Relaxed structures: PtSi

The amount of Cu in PtSi was varied, by putting it in place of one Pt atom in cells of 32, 16 and 8 atoms. In each cell the atoms and the lattice relaxed.

PtSi (Pnma), relaxed in BEEF-vdW (VASP):
{"group": "Pnma", "cell": {"a": 5.693, "b": 3.606, "c": 6.038}, "sites": [["Pt", "4c", 0.0056, 0.25, 0.8056], ["Si", "4c", 0.1777, 0.75, 0.5804]]}

PtSi (Pnma), relaxed in SCAN (VASP):
{"group": "Pnma", "cell": {"a": 5.544, "b": 3.608, "c": 5.867}, "sites": [["Pt", "4c", 0.0045, 0.25, 0.8062], ["Si", "4c", 0.1803, 0.75, 0.5858]]}

Cu substituting for Pt in PtSi (Pnma), 6.25% Cu, relaxed in r2SCAN (our DFT code):
32
Lattice="-5.5873 0 5.9421 5.5937 0 5.9482 5.5905 7.2104 0.003" pbc="T T T"
Pt 5.558 6.312 1.153
Pt 2.763 2.649 1.84
Si -0.992 0.901 2.509
Si 4.595 4.496 2.482
Si 0.987 2.717 3.465
Si 6.578 6.296 3.468
Cu 2.793 0.901 4.064
Pt 2.838 4.424 4.144
Pt -2.763 0.901 4.151
Pt 0.103 0.901 4.774
Pt 0.042 4.504 4.79
Pt 5.632 4.509 4.793
Si -1.799 2.728 5.449
Si 3.776 2.631 5.473
Si 3.791 6.285 5.452
Si 9.367 6.382 5.476
Si -3.808 0.901 6.414
Si 1.895 0.901 6.373
Si 1.807 4.52 6.452
Si 7.398 4.493 6.455
Pt -0.018 2.706 7.084
Pt 5.561 2.701 7.098
Pt 5.572 6.307 7.087
Pt 2.774 2.73 7.811
Pt 8.364 6.283 7.814
Pt 2.766 6.364 7.785
Si -1.006 0.901 8.411
Si 4.598 4.517 8.427
Si 0.989 2.7 9.405
Si 6.58 6.313 9.408
Pt 2.841 4.589 10.089
Pt -0.036 0.901 10.702

Cu substituting for Pt in PtSi (Pnma), 6.25% Cu, relaxed in PBEsol (our DFT code):
32
Lattice="-5.5499 0 5.9074 5.5561 0 5.9132 5.553 7.2124 0.0029" pbc="T T T"
Pt 5.543 6.314 1.134
Pt 2.768 2.657 1.841
Si -0.983 0.902 2.477
Si 4.567 4.499 2.454
Si 0.979 2.718 3.456
Si 6.532 6.298 3.459
Cu 2.745 0.902 4.031
Pt -2.764 0.902 4.116
Pt 2.796 4.438 4.109
Pt 0.075 0.902 4.756
Pt 0.018 4.509 4.772
Pt 5.571 4.507 4.775
Si 3.748 2.633 5.42
Si -1.787 2.725 5.406
Si 3.766 6.291 5.409
Si 9.301 6.382 5.423
Si -3.775 0.902 6.392
Si 1.871 0.902 6.352
Si 1.797 4.518 6.425
Si 7.35 4.497 6.428
Pt 0.003 2.703 7.034
Pt 5.546 2.702 7.044
Pt 5.556 6.313 7.037
Pt 2.777 2.724 7.771
Pt 8.33 6.291 7.774
Pt 2.771 6.359 7.751
Si -0.999 0.902 8.36
Si 4.57 4.517 8.364
Si 0.985 2.701 9.365
Si 6.538 6.315 9.368
Pt 2.799 4.578 10.02
Pt -0.048 0.902 10.654

Cu substituting for Pt in PtSi (Pnma), 6.25% Cu, relaxed in BEEF-vdW (VASP):
32
Lattice="-5.6747 0 6.0346 5.6761 0 6.036 5.6754 7.1917 0.0007" pbc="T T T"
Pt 5.64 6.294 1.171
Pt 2.808 2.626 1.861
Si 4.664 4.478 2.531
Si -1.015 0.899 2.559
Si 0.995 2.713 3.5
Si 6.67 6.277 3.5
Cu 2.819 0.899 4.105
Pt -2.81 0.899 4.223
Pt 2.876 4.401 4.206
Pt 0.099 0.899 4.843
Pt 0.036 4.491 4.862
Pt 5.712 4.499 4.863
Si -1.829 2.727 5.546
Si 3.846 6.263 5.547
Si 3.82 2.613 5.571
Si 9.496 6.376 5.571
Si -3.877 0.899 6.496
Si 1.934 0.899 6.452
Si 1.839 4.515 6.536
Si 7.515 4.475 6.537
Pt -0.009 2.696 7.194
Pt 5.641 2.696 7.206
Pt 5.666 6.293 7.195
Pt 2.817 2.728 7.933
Pt 8.493 6.262 7.934
Pt 2.808 6.363 7.897
Si -1.005 0.899 8.55
Si 4.665 4.511 8.567
Si 1.005 2.697 9.539
Si 6.68 6.293 9.54
Pt 2.877 4.589 10.241
Pt -0.047 0.899 10.863

Cu substituting for Pt in PtSi (Pnma), 6.25% Cu, relaxed in HSE06 (our DFT code):
32
Lattice="-5.5774 0 5.9226 5.5831 0 5.928 5.5803 7.1777 0.0027" pbc="T T T"
Pt 5.551 6.284 1.142
Pt 2.763 2.631 1.836
Si -0.991 0.897 2.498
Si 4.589 4.472 2.47
Si 0.975 2.707 3.454
Si 6.555 6.265 3.457
Cu 2.767 0.897 4.032
Pt -2.763 0.897 4.129
Pt 2.828 4.392 4.119
Pt 0.086 0.897 4.767
Pt 0.036 4.485 4.784
Pt 5.617 4.487 4.787
Si -1.798 2.72 5.426
Si 3.782 6.252 5.428
Si 3.77 2.616 5.455
Si 9.35 6.356 5.457
Si -3.797 0.897 6.392
Si 1.884 0.897 6.364
Si 1.809 4.503 6.433
Si 7.389 4.469 6.435
Pt -0.008 2.692 7.052
Pt 5.554 2.689 7.067
Pt 5.572 6.28 7.054
Pt 2.775 2.723 7.798
Pt 8.355 6.249 7.801
Pt 2.765 6.342 7.762
Si -0.988 0.897 8.38
Si 4.592 4.5 8.395
Si 0.989 2.69 9.379
Si 6.569 6.282 9.382
Pt 2.831 4.58 10.045
Pt -0.034 0.897 10.674

Cu substituting for Pt in PtSi (Pnma), 12.5% Cu, relaxed in r2SCAN (our DFT code):
16
Lattice="-5.5564 -3.594 -0.0028 5.5564 -3.594 0.0028 0.0029 -3.594 5.9584" pbc="T T T"
Si 1.908 -2.696 0.398
Si 1.773 -6.289 0.517
Pt -0.018 -4.497 1.14
Pt -0.018 -0.894 1.14
Pt -2.8 -4.478 1.885
Pt 2.756 -4.507 1.888
Si -0.974 -6.289 2.514
Si -1.032 -2.695 2.469
Si 0.974 -8.114 3.468
Si 0.974 -4.465 3.468
Cu 2.769 -6.289 4.079
Pt -2.733 -6.289 4.193
Pt -0.038 -9.883 4.765
Pt 0.107 -6.289 4.779
Si -1.812 -8.138 5.482
Si 3.745 -8.035 5.485

Cu substituting for Pt in PtSi (Pnma), 12.5% Cu, relaxed in PBEsol (our DFT code):
16
Lattice="-5.5224 -3.5936 -0.0026 5.5224 -3.5936 0.0026 0.0027 -3.5936 5.9215" pbc="T T T"
Si 1.883 -2.695 0.413
Si 1.771 -6.289 0.524
Pt 0.002 -4.49 1.122
Pt 0.002 -0.9 1.122
Pt -2.761 -4.48 1.881
Pt 2.761 -4.504 1.884
Si -0.963 -6.289 2.482
Si -1.022 -2.695 2.453
Si 0.97 -8.112 3.461
Si 0.97 -4.466 3.461
Cu 2.721 -6.289 4.043
Pt -2.735 -6.289 4.153
Pt -0.049 -9.882 4.754
Pt 0.077 -6.289 4.759
Si -1.803 -8.142 5.43
Si 3.72 -8.03 5.432

Cu substituting for Pt in PtSi (Pnma), 12.5% Cu, relaxed in BEEF-vdW (VASP):
16
Lattice="-5.6172 -3.6052 -0.0008 5.6172 -3.6052 0.0008 0.0008 -3.6052 6.0378" pbc="T T T"
Si 1.935 -2.704 0.397
Si 1.795 -6.309 0.516
Pt -0.012 -4.511 1.155
Pt -0.012 -0.897 1.155
Pt -2.824 -4.492 1.914
Pt 2.793 -4.521 1.914
Si -1.035 -2.704 2.506
Si -0.984 -6.309 2.556
Si 0.982 -8.142 3.508
Si 0.982 -4.476 3.508
Cu 2.784 -6.309 4.117
Pt -2.77 -6.309 4.255
Pt -0.054 -9.914 4.829
Pt 0.107 -6.309 4.843
Si -1.839 -8.166 5.564
Si 3.778 -8.058 5.565

Cu substituting for Pt in PtSi (Pnma), 12.5% Cu, relaxed in HSE06 (our DFT code):
16
Lattice="-5.5335 -3.584 -0.0022 5.5335 -3.584 0.0022 0.0023 -3.584 5.9437" pbc="T T T"
Si 1.901 -2.688 0.392
Si 1.775 -6.272 0.528
Pt -0.009 -4.485 1.128
Pt -0.009 -0.891 1.128
Pt -2.78 -4.471 1.893
Pt 2.753 -4.489 1.895
Si -0.971 -6.272 2.503
Si -1.02 -2.688 2.456
Si 0.964 -8.093 3.463
Si 0.964 -4.451 3.463
Cu 2.736 -6.272 4.046
Pt -2.728 -6.272 4.181
Pt -0.031 -9.856 4.763
Pt 0.086 -6.272 4.775
Si -1.806 -8.12 5.467
Si 3.727 -8.008 5.469

Cu substituting for Pt in PtSi (Pnma), 25% Cu, relaxed in r2SCAN (our DFT code):
8
Lattice="0 -3.5852 0 -5.4859 0 -0.0165 -0.0173 0 -5.9779" pbc="T T T"
Si -3.674 -2.689 -5.552
Pt -0.015 -0.896 -4.835
Pt -2.755 -0.896 -4.071
Si -1.021 -2.689 -3.473
Si -4.528 -0.896 -2.508
Cu -2.748 -2.689 -1.823
Pt -5.472 -2.689 -1.229
Si -1.8 -0.896 -0.486

Cu substituting for Pt in PtSi (Pnma), 25% Cu, relaxed in PBEsol (our DFT code):
8
Lattice="0 -3.5829 0 -5.4604 0 -0.0132 -0.0137 0 -5.9317" pbc="T T T"
Si -3.653 -2.687 -5.493
Pt -5.458 -0.896 -4.821
Pt -2.724 -0.896 -4.03
Si -1.006 -2.687 -3.452
Si -4.501 -0.896 -2.468
Cu -2.757 -2.687 -1.825
Pt -0.004 -2.687 -1.185
Si -1.795 -0.896 -0.506

Cu substituting for Pt in PtSi (Pnma), 25% Cu, relaxed in BEEF-vdW (VASP):
8
Lattice="0 -3.5942 0 -5.549 0 -0.0141 -0.0146 0 -6.0576" pbc="T T T"
Si -3.702 -2.696 -5.633
Pt -5.556 -0.899 -4.914
Pt -2.778 -0.899 -4.113
Si -1.021 -2.696 -3.513
Si -4.584 -0.899 -2.546
Cu -2.79 -2.696 -1.863
Pt -5.539 -2.696 -1.239
Si -1.834 -0.899 -0.48

Cu substituting for Pt in PtSi (Pnma), 25% Cu, relaxed in SCAN (VASP):
8
Lattice="0 -3.5901 0 -5.4221 0 -0.0161 -0.0169 0 -5.8909" pbc="T T T"
Si -3.661 -2.693 -5.435
Pt -5.421 -0.898 -4.784
Pt -2.708 -0.898 -4.022
Si -1.023 -2.693 -3.441
Si -4.459 -0.898 -2.452
Cu -2.734 -2.693 -1.783
Pt -5.423 -2.693 -1.217
Si -1.749 -0.898 -0.51

Cu substituting for Pt in PtSi (Pnma), 25% Cu, relaxed in HSE06 (our DFT code):
8
Lattice="0 -3.5767 0 -5.4833 0 -0.0155 -0.0162 0 -5.9563" pbc="T T T"
Si -3.671 -2.683 -5.521
Pt -5.491 -0.894 -4.841
Pt -2.748 -0.894 -4.047
Si -1.012 -2.683 -3.467
Si -4.535 -0.894 -2.495
Cu -2.759 -2.683 -1.834
Pt -5.472 -2.683 -1.213
Si -1.793 -0.894 -0.484
